Relaxed structures: Mn2CoSi

In Mn2CoSi, every Si atom was replaced by Al, Ga, Ge or Sn. Each began in the structure of Mn2CoSi, and the atoms and the lattice relaxed within its symmetry.

Mn2CoAl (F-43m), spin-polarized, relaxed in PBE (VASP) (doubtful):
{"group": "F-43m", "cell": {"a": 5.733}, "sites": [["Al", "4d", 0.25, 0.25, 0.75], ["Co", "4b", 0, 0, 0.5], ["Mn", "4a", 0, 0, 0], ["Mn", "4c", 0.25, 0.25, 0.25]]}

Mn2CoGe (F-43m), spin-polarized, relaxed in PBE (VASP) (doubtful):
{"group": "F-43m", "cell": {"a": 5.734}, "sites": [["Co", "4b", 0, 0, 0.5], ["Ge", "4d", 0.25, 0.25, 0.75], ["Mn", "4a", 0, 0, 0], ["Mn", "4c", 0.25, 0.25, 0.25]]}

Mn2CoSn (F-43m), spin-polarized, unstable to distortion according to a learned potential, relaxed in PBE (VASP):
{"group": "F-43m", "cell": {"a": 6.129}, "sites": [["Co", "4b", 0, 0, 0.5], ["Mn", "4a", 0, 0, 0], ["Mn", "4c", 0.25, 0.25, 0.25], ["Sn", "4d", 0.25, 0.25, 0.75]]}

Mn2CoAl (F-43m), held on the lattice of Mn2CoSi, spin-polarized, relaxed in PBE (VASP) (doubtful):
{"group": "F-43m", "cell": {"a": 5.617}, "sites": [["Al", "4d", 0.25, 0.25, 0.75], ["Co", "4b", 0, 0, 0.5], ["Mn", "4a", 0, 0, 0], ["Mn", "4c", 0.25, 0.25, 0.25]]}
